Relaxed structures: Zr8In2C3N3

One point defect at a time was put into Zr8In2C3N3: Zr vacancy (next to 6 N); In vacancy; Zr-on-In antisite. The perfect cell has 48 atoms. Its lattice was held, and the atoms relaxed.

Zr8In2C3N3 (P-3m1), relaxed in r2SCAN+D3(BJ):
{"group": "P-3m1", "cell": {"a": 3.311, "c": 25.386}, "sites": [["C", "1a", 0, 0, 0], ["C", "2d", "1/3", "2/3", 0.8904], ["In", "2d", "1/3", "2/3", 0.2536], ["N", "1b", 0, 0, 0.5], ["N", "2d", "1/3", "2/3", 0.6019], ["Zr", "2c", 0, 0, 0.155], ["Zr", "2c", 0, 0, 0.3504], ["Zr", "2d", "1/3", "2/3", 0.0515], ["Zr", "2d", "1/3", "2/3", 0.4477]]}

A neutral Zr vacancy (next to 6 N) in Zr8In2C3N3 (P-3m1), 48-atom cell, relaxed in r2SCAN:
{"group": "P31m", "cell": {"a": 5.754, "c": 25.509}, "sites": [["C", "1a", 0, 0, 0.8906], ["C", "2b", "1/3", "2/3", 0.8907], ["C", "3c", 0, 0.3331, 0.1098], ["C", "3c", 0, 0.6666, 0.0002], ["In", "1a", 0, 0, 0.2529], ["In", "2b", "1/3", "2/3", 0.2551], ["In", "3c", 0, 0.3336, 0.7463], ["N", "1a", 0, 0, 0.6012], ["N", "2b", "1/3", "2/3", 0.6004], ["N", "3c", 0, 0.351, 0.3959], ["N", "3c", 0, 0.6491, 0.5022], ["Zr", "1a", 0, 0, 0.0517], ["Zr", "2b", "1/3", "2/3", 0.0516], ["Zr", "2b", "1/3", "2/3", 0.4479], ["Zr", "3c", 0, 0.3238, 0.5491], ["Zr", "3c", 0, 0.3333, 0.9488], ["Zr", "3c", 0, 0.6661, 0.1549], ["Zr", "3c", 0, 0.6662, 0.6497], ["Zr", "3c", 0, 0.6666, 0.8456], ["Zr", "3c", 0, 0.6834, 0.3522]]}

A neutral Zr vacancy (next to 6 N) in Zr8In2C3N3 (P-3m1), 48-atom cell, relaxed in PBEsol:
{"group": "P31m", "cell": {"a": 5.708, "c": 25.289}, "sites": [["C", "1a", 0, 0, 0.8909], ["C", "2b", "1/3", "2/3", 0.8909], ["C", "3c", 0, 0.3331, 0.1095], ["C", "3c", 0, 0.6666, 0.0002], ["In", "1a", 0, 0, 0.253], ["In", "2b", "1/3", "2/3", 0.2551], ["In", "3c", 0, 0.3335, 0.7463], ["N", "1a", 0, 0, 0.6021], ["N", "2b", "1/3", "2/3", 0.601], ["N", "3c", 0, 0.349, 0.3955], ["N", "3c", 0, 0.6521, 0.5017], ["Zr", "1a", 0, 0, 0.0517], ["Zr", "2b", "1/3", "2/3", 0.0517], ["Zr", "2b", "1/3", "2/3", 0.4486], ["Zr", "3c", 0, 0.3231, 0.549], ["Zr", "3c", 0, 0.3333, 0.9487], ["Zr", "3c", 0, 0.6659, 0.6494], ["Zr", "3c", 0, 0.6662, 0.1549], ["Zr", "3c", 0, 0.6666, 0.8455], ["Zr", "3c", 0, 0.6822, 0.3525]]}

A neutral Zr vacancy (next to 6 N) in Zr8In2C3N3 (P-3m1), 48-atom cell, relaxed in r2SCAN+D3(BJ):
{"group": "P31m", "cell": {"a": 5.734, "c": 25.386}, "sites": [["C", "1a", 0, 0, 0.8905], ["C", "2b", "1/3", "2/3", 0.8905], ["C", "3c", 0, 0.3331, 0.1099], ["C", "3c", 0, 0.6666, 0.0002], ["In", "1a", 0, 0, 0.2529], ["In", "2b", "1/3", "2/3", 0.2551], ["In", "3c", 0, 0.3335, 0.7464], ["N", "1a", 0, 0, 0.6014], ["N", "2b", "1/3", "2/3", 0.6006], ["N", "3c", 0, 0.3503, 0.3958], ["N", "3c", 0, 0.65, 0.5021], ["Zr", "1a", 0, 0, 0.0518], ["Zr", "2b", "1/3", "2/3", 0.0517], ["Zr", "2b", "1/3", "2/3", 0.4478], ["Zr", "3c", 0, 0.3238, 0.5491], ["Zr", "3c", 0, 0.3333, 0.9487], ["Zr", "3c", 0, 0.6661, 0.1552], ["Zr", "3c", 0, 0.6661, 0.65], ["Zr", "3c", 0, 0.6666, 0.8452], ["Zr", "3c", 0, 0.6831, 0.3519]]}

A neutral In vacancy in Zr8In2C3N3 (P-3m1), 48-atom cell, relaxed in r2SCAN:
{"group": "P31m", "cell": {"a": 5.754, "c": 25.509}, "sites": [["C", "1a", 0, 0, 0.8913], ["C", "2b", "1/3", "2/3", 0.8915], ["C", "3c", 0, 0.3355, 0.1115], ["C", "3c", 0, 0.6672, 0.0013], ["In", "2b", "1/3", "2/3", 0.254], ["In", "3c", 0, 0.3336, 0.7464], ["N", "1a", 0, 0, 0.6006], ["N", "2b", "1/3", "2/3", 0.6008], ["N", "3c", 0, 0.3397, 0.3963], ["N", "3c", 0, 0.6673, 0.4991], ["Zr", "1a", 0, 0, 0.0526], ["Zr", "1a", 0, 0, 0.446], ["Zr", "2b", "1/3", "2/3", 0.0526], ["Zr", "2b", "1/3", "2/3", 0.4463], ["Zr", "3c", 0, 0.3332, 0.551], ["Zr", "3c", 0, 0.3332, 0.9497], ["Zr", "3c", 0, 0.6624, 0.1558], ["Zr", "3c", 0, 0.6665, 0.8462], ["Zr", "3c", 0, 0.6668, 0.6488], ["Zr", "3c", 0, 0.6674, 0.3493]]}

A neutral In vacancy in Zr8In2C3N3 (P-3m1), 48-atom cell, relaxed in PBEsol:
{"group": "P31m", "cell": {"a": 5.708, "c": 25.289}, "sites": [["C", "1a", 0, 0, 0.8917], ["C", "2b", "1/3", "2/3", 0.8918], ["C", "3c", 0, 0.3353, 0.1111], ["C", "3c", 0, 0.6671, 0.0013], ["In", "2b", "1/3", "2/3", 0.2538], ["In", "3c", 0, 0.3336, 0.7465], ["N", "1a", 0, 0, 0.6012], ["N", "2b", "1/3", "2/3", 0.6013], ["N", "3c", 0, 0.3383, 0.3957], ["N", "3c", 0, 0.6674, 0.499], ["Zr", "1a", 0, 0, 0.0527], ["Zr", "1a", 0, 0, 0.4461], ["Zr", "2b", "1/3", "2/3", 0.0527], ["Zr", "2b", "1/3", "2/3", 0.4465], ["Zr", "3c", 0, 0.3333, 0.9497], ["Zr", "3c", 0, 0.3333, 0.5508], ["Zr", "3c", 0, 0.6632, 0.156], ["Zr", "3c", 0, 0.6659, 0.3493], ["Zr", "3c", 0, 0.6665, 0.8462], ["Zr", "3c", 0, 0.6668, 0.6486]]}

A neutral In vacancy in Zr8In2C3N3 (P-3m1), 48-atom cell, relaxed in r2SCAN+D3(BJ):
{"group": "P31m", "cell": {"a": 5.734, "c": 25.386}, "sites": [["C", "1a", 0, 0, 0.8913], ["C", "2b", "1/3", "2/3", 0.8914], ["C", "3c", 0, 0.3357, 0.1117], ["C", "3c", 0, 0.6672, 0.0014], ["In", "2b", "1/3", "2/3", 0.254], ["In", "3c", 0, 0.3336, 0.7464], ["N", "1a", 0, 0, 0.6007], ["N", "2b", "1/3", "2/3", 0.6009], ["N", "3c", 0, 0.3398, 0.396], ["N", "3c", 0, 0.6673, 0.499], ["Zr", "1a", 0, 0, 0.0528], ["Zr", "1a", 0, 0, 0.4459], ["Zr", "2b", "1/3", "2/3", 0.0529], ["Zr", "2b", "1/3", "2/3", 0.4461], ["Zr", "3c", 0, 0.3332, 0.5509], ["Zr", "3c", 0, 0.3333, 0.9496], ["Zr", "3c", 0, 0.663, 0.1564], ["Zr", "3c", 0, 0.6665, 0.8459], ["Zr", "3c", 0, 0.6668, 0.649], ["Zr", "3c", 0, 0.668, 0.3487]]}

A neutral Zr-on-In antisite in Zr8In2C3N3 (P-3m1), 48-atom cell, relaxed in r2SCAN:
{"group": "P31m", "cell": {"a": 5.754, "c": 25.509}, "sites": [["C", "1a", 0, 0, 0.8898], ["C", "2b", "1/3", "2/3", 0.8897], ["C", "3c", 0, 0.3337, 0.1076], ["C", "3c", 0, 0.6668, 0.9988], ["In", "2b", "1/3", "2/3", 0.2537], ["In", "3c", 0, 0.3333, 0.7464], ["N", "1a", 0, 0, 0.6025], ["N", "2b", "1/3", "2/3", 0.6026], ["N", "3c", 0, 0.3311, 0.4002], ["N", "3c", 0, 0.6663, 0.5008], ["Zr", "1a", 0, 0, 0.0504], ["Zr", "1a", 0, 0, 0.2543], ["Zr", "1a", 0, 0, 0.4494], ["Zr", "2b", "1/3", "2/3", 0.0505], ["Zr", "2b", "1/3", "2/3", 0.4488], ["Zr", "3c", 0, 0.333, 0.9477], ["Zr", "3c", 0, 0.3341, 0.5533], ["Zr", "3c", 0, 0.6648, 0.154], ["Zr", "3c", 0, 0.6659, 0.3508], ["Zr", "3c", 0, 0.6666, 0.65], ["Zr", "3c", 0, 0.6667, 0.8446]]}

A neutral Zr-on-In antisite in Zr8In2C3N3 (P-3m1), 48-atom cell, relaxed in PBEsol:
{"group": "P31m", "cell": {"a": 5.708, "c": 25.289}, "sites": [["C", "1a", 0, 0, 0.8905], ["C", "2b", "1/3", "2/3", 0.8904], ["C", "3c", 0, 0.3335, 0.108], ["C", "3c", 0, 0.6667, 0.9994], ["In", "2b", "1/3", "2/3", 0.2536], ["In", "3c", 0, 0.3332, 0.7466], ["N", "1a", 0, 0, 0.6027], ["N", "2b", "1/3", "2/3", 0.6028], ["N", "3c", 0, 0.3316, 0.3989], ["N", "3c", 0, 0.6664, 0.5004], ["Zr", "1a", 0, 0, 0.0509], ["Zr", "1a", 0, 0, 0.2538], ["Zr", "1a", 0, 0, 0.449], ["Zr", "2b", "1/3", "2/3", 0.051], ["Zr", "2b", "1/3", "2/3", 0.4485], ["Zr", "3c", 0, 0.3331, 0.948], ["Zr", "3c", 0, 0.3339, 0.5526], ["Zr", "3c", 0, 0.664, 0.1546], ["Zr", "3c", 0, 0.6661, 0.3504], ["Zr", "3c", 0, 0.6666, 0.6496], ["Zr", "3c", 0, 0.6668, 0.8449]]}

A neutral Zr-on-In antisite in Zr8In2C3N3 (P-3m1), 48-atom cell, relaxed in r2SCAN+D3(BJ):
{"group": "P31m", "cell": {"a": 5.734, "c": 25.386}, "sites": [["C", "1a", 0, 0, 0.8898], ["C", "2b", "1/3", "2/3", 0.8897], ["C", "3c", 0, 0.3337, 0.1078], ["C", "3c", 0, 0.6668, 0.9989], ["In", "2b", "1/3", "2/3", 0.2536], ["In", "3c", 0, 0.3333, 0.7465], ["N", "1a", 0, 0, 0.6026], ["N", "2b", "1/3", "2/3", 0.6027], ["N", "3c", 0, 0.3314, 0.3999], ["N", "3c", 0, 0.6663, 0.5007], ["Zr", "1a", 0, 0, 0.0506], ["Zr", "1a", 0, 0, 0.2541], ["Zr", "1a", 0, 0, 0.4493], ["Zr", "2b", "1/3", "2/3", 0.0508], ["Zr", "2b", "1/3", "2/3", 0.4487], ["Zr", "3c", 0, 0.333, 0.9476], ["Zr", "3c", 0, 0.334, 0.5532], ["Zr", "3c", 0, 0.6645, 0.1545], ["Zr", "3c", 0, 0.6659, 0.3504], ["Zr", "3c", 0, 0.6666, 0.6503], ["Zr", "3c", 0, 0.6667, 0.8443]]}
